Computed properties of Ir3Pd5 (P4/mmm)

This crystal was built from Ir3Rh5 (P4/mmm) by replacing Rh by Pd.

How was it computed?
We optimised the atoms and lattice with plane-wave r2SCAN in VASP, keeping the symmetry. We then ran the hybrid HSE06 (VASP) and RPA@r2SCAN (VASP) on the result. For comparison we relaxed it with PBEsol (VASP).

Computing times, on virtual CPUs of a shared Intel Xeon server
Method | k-points | One run
r2SCAN (VASP) | 13×13×3 | not given
r2SCAN (GPAW) | 13×13×3 | 4.2 min on 8 CPUs
PBEsol (VASP) | 13×13×3 | not given
r2SCAN+rVV10 (VASP) | 13×13×3 | not given
r2SCAN-L (VASP) | 13×13×3 | not given
HSE06 (VASP) | 12×12×2 | not given
RPA@r2SCAN (VASP) | n/a | not given
One run is the wall time to compute the 8-atom cell from scratch, at fixed geometry with those k-points, plus any analysis of its bands, orbitals and charges, which differs between methods. HSE06 (VASP) takes its exact exchange from every second k-point along each axis. The RPA's time for a cell covers about twenty starts of its program, on the primitive cell and several k-meshes, which count as one run.

The RPA's numerical error is about 5 meV per atom in a crystal with a clear gap and 15 in one without, or at times three times that, so it doesn't resolve smaller differences. HSE06 tends to make a metal's bands too wide and its moments too large, so a GGA is often nearer to measurement. The density of states is a broadened average over interpolated bands, and can be 20% or more from the value at the Fermi level itself.

Where are the atoms?
The crystal is tetragonal (P4/mmm). Its primitive cell in extended XYZ format, in Å:
8
Lattice="2.7451 0 0 0 2.7451 0 0 0 15.563" pbc="T T T"
Pd 0 0 0
Pd 0 0 3.846
Pd 0 0 11.717
Pd 1.373 1.373 5.871
Pd 1.373 1.373 9.692
Ir 0 0 7.782
Ir 1.373 1.373 1.929
Ir 1.373 1.373 13.634

What does the calculation predict?
Formation energy (eV/atom): r2SCAN gives 0.153, PBEsol gives 0.136, RPA@r2SCAN gives 0.143
Volume per atom (Å³): r2SCAN gives 14.66, PBEsol gives 14.32
Density of states at E_F (states/eV per atom): r2SCAN gives 1.52, HSE06 gives 0.90, PBEsol gives 1.59

It has no band gap in r2SCAN, and the states at the Fermi level are mainly Pd d and Ir d. It has none in HSE06 either.

What is known of its stability?
At 0 K, the machine-learned potential SevenNet-l3i5 finds no imaginary vibration in a supercell of 32 atoms. In r2SCAN it is unstable against its elements.